Crystal record: Cd3Pt4Li (I4/mmm)

This crystal was built from Mg3Pt4Zn (I4/mmm) by replacing Mg by Cd, then replacing Zn by In, then replacing In by Li.

The geometry is from r2SCAN (500 eV cutoff) under symmetry constraints. Values from the hybrid HSE06, PBEsol and the machine-learned potential PET-OMAD-S follow a separate relaxation.

Computing times, on virtual CPUs of a shared Intel Xeon server
Method | k-points | One run
r2SCAN | 9×9×9 | 1.8 min on 1 CPU
PBEsol | 9×9×9 | 87 s on 1 CPU
r2SCAN+SOC | 9×9×9 | 3.7 min on 2 CPUs
HSE06 | 7×7×7 | 66 s on 8 CPUs
PET-OMAD-S | n/a | under 1 s on 1 CPU
One run is the wall time to compute the 8-atom cell from scratch, at fixed geometry with those k-points, plus any analysis of its bands, orbitals and charges, which differs between methods.

HSE06 tends to make a metal's bands too wide and its moments too large, so a GGA is often nearer to measurement. The density of states is a broadened average over interpolated bands, and can be 20% or more from the value at the Fermi level itself.

The crystal is tetragonal (I4/mmm). Its primitive cell in POSCAR format:
Cd3Pt4Li
1.0
-4.1125 0 0
0 4.1125 0
2.0563 -2.0563 -7.6829
Cd Li Pt
3 1 4
Direct
0 0 0
0.7493 0.7493 0.4986
0.2507 0.2507 0.5014
0.5 0.5 0
0.8778 0.3778 0.7557
0.1222 0.6222 0.2443
0.3778 0.8778 0.7557
0.6222 0.1222 0.2443

At 0 K, r2SCAN finds no imaginary vibration at the zone centre.

Property | Method and value
Formation energy (eV/atom) | r2SCAN gives −0.436, HSE06 gives −0.489, PBEsol gives −0.364, PET-OMAD-S gives −0.358
Volume per atom (Å³) | r2SCAN gives 16.24, HSE06 gives 16.29, PBEsol gives 15.89, PET-OMAD-S gives 15.93
Bulk modulus (GPa) | PBEsol gives 155, PET-OMAD-S gives 146
Density of states at E_F (states/eV per atom) | r2SCAN gives 0.30, HSE06 gives 0.24, PBEsol gives 0.31
Shear modulus (GPa) | PBEsol gives 57, PET-OMAD-S gives 48
Debye temperature from elasticity (K) | PBEsol gives 261, PET-OMAD-S gives 241

It has no band gap in r2SCAN. It has none in HSE06 either.